Crystal record: CoAu5In2 (Pmm2)

The starting structure is that of Au3In (Pmmn), with 1/6 of the Au replaced by Co in one ordered arrangement.

How was it computed?
The geometry is from r2SCAN (VASP, 500 eV cutoff) under symmetry constraints. Values from PBEsol (VASP) and the machine-learned potential MACE-MPA-0 follow a separate relaxation.

Computing times, on virtual CPUs of a shared Intel Xeon server
Method | k-points | One run
r2SCAN (VASP) | 8×7×8 | not given
PBEsol (VASP) | 8×7×8 | not given
MACE-MPA-0 | n/a | under 1 s on 1 CPU
PBEsol+DMFT (w2dynamics) | 8×8×6 | 14 min on 8 CPUs
One run is the wall time to compute the 8-atom cell from scratch, at fixed geometry with those k-points, plus any analysis of its bands, orbitals and charges, which differs between methods. DMFT's k-points and times are for primitive cells, which can have fewer atoms, and one run covers its bands and all the iterations of its loop.

r2SCAN tends to overstate a metal's moments. The density of states is a broadened average over interpolated bands, and can be 20% or more from the value at the Fermi level itself. The spins were started parallel, and another order may lie lower.

Where are the atoms?
data_CoAu5In2
_symmetry_space_group_name_H-M 'Pmm2'
_symmetry_Int_Tables_number 25
_cell_length_a 4.66
_cell_length_b 6.011
_cell_length_c 5.056
_cell_angle_alpha 90
_cell_angle_beta 90
_cell_angle_gamma 90
loop_
_atom_site_label
_atom_site_fract_x
_atom_site_fract_y
_atom_site_fract_z
Co1 0.5 0 0.3211
In1 0.5 0.5 0.3227
In2 0 0 0.6607
Au1 0 0.5 0.6837
Au2 0 0.2393 0.1791
Au3 0.5 0.2383 0.8268

What does the calculation predict?
Property | r2SCAN | PBEsol | MACE-MPA-0
Formation energy (eV/atom) | −0.032 | −0.021 | −0.005
Spin moment per atom (μB) | 0.23 | 0.17 | n/a
Volume per atom (Å³) | 17.70 | 17.06 | 18.03
Bulk modulus (GPa) | n/a | n/a | 108
Density of states at E_F (states/eV per atom) | 0.57 | 0.69 | n/a

It has no band gap in r2SCAN. r2SCAN-L in the program VASP has no result, as it failed a test of convergence. Dynamical mean-field theory (PBEsol+DMFT in w2dynamics; U = 7.3 eV and J = 0.88 eV on Co d) describes the paramagnet at 600 K. Such results depend on U and J. The paramagnet is a metal whose quasiparticles are damped, so its mass enhancement is rough. It has a mass enhancement of 6.8 and unscreened d moments of up to 1.6 μB.

What is known of its stability?
At 0 K, MACE-MPA-0 finds no imaginary vibration in a supercell of 64 atoms.